Crystal record: Mg2Cd6S5Se3 (P3m1)

Mg2Cd6S5Se3 was built from Mg2Zn6S5Se3 (P3m1; itself made from ZnS by substitution) by replacing Zn by Cd.

Method
Structure relaxed by r2SCAN in the program VASP. Also run on that structure: the hybrid HSE06 (VASP). Relaxed separately: PBEsol (VASP).

Computing times, on virtual CPUs of a shared Intel Xeon server
Method | k-points | One run
r2SCAN (VASP) | 7×7×1 | not given
r2SCAN (GPAW) | 7×7×1 | 8.2 min on 8 CPUs
PBEsol (VASP) | 7×7×1 | not given
rMS-RPBEl (VASP) | 7×7×1 | not given
r2SCANh (VASP) | 4×4×1 | not given
HSE06 (VASP) | 4×4×1 | not given
One run is the wall time to compute the 16-atom cell from scratch, at fixed geometry with those k-points, plus any analysis of its bands, orbitals and charges, which differs between methods.

The formation energy's elemental references include the S8 molecule.

Structure
The crystal is trigonal (P3m1). Its primitive cell in extended XYZ format, in Å:
16
Lattice="4.1934 0 0 -2.0967 3.6316 0 0 0 27.3034" pbc="T T T"
Mg 0 2.421 3.643
Mg 0 2.421 10.132
S 0 2.421 6.086
S 2.097 1.211 9.473
S 0 2.421 22.982
S 0 2.421 12.576
S 2.097 1.211 19.606
Cd 0 2.421 20.431
Cd 0 0 0.16
Cd 2.097 1.211 23.801
Cd 2.097 1.211 6.926
Cd 0 0 13.406
Cd 2.097 1.211 17.062
Se 0 0 16.059
Se 2.097 1.211 26.456
Se 0 0 2.813

Properties
Band gap (eV): r2SCAN gives 1.39, HSE06 gives 1.90, PBEsol gives 0.85
Formation energy (eV/atom): r2SCAN gives −0.973, PBEsol gives −0.775
Volume per atom (Å³): r2SCAN gives 25.99, PBEsol gives 25.48
Harmonic-mean electron mass (m_e): r2SCAN gives 0.165, PBEsol gives 0.121
Harmonic-mean hole mass (m_e): r2SCAN gives 0.46, PBEsol gives 0.37

In r2SCAN the gap is direct; the valence edge is mainly Se p; the conduction edge is mainly Cd s and S s.

Stability
At 0 K, the machine-learned potential PET-OMat-S finds no imaginary vibration in a supercell of 64 atoms.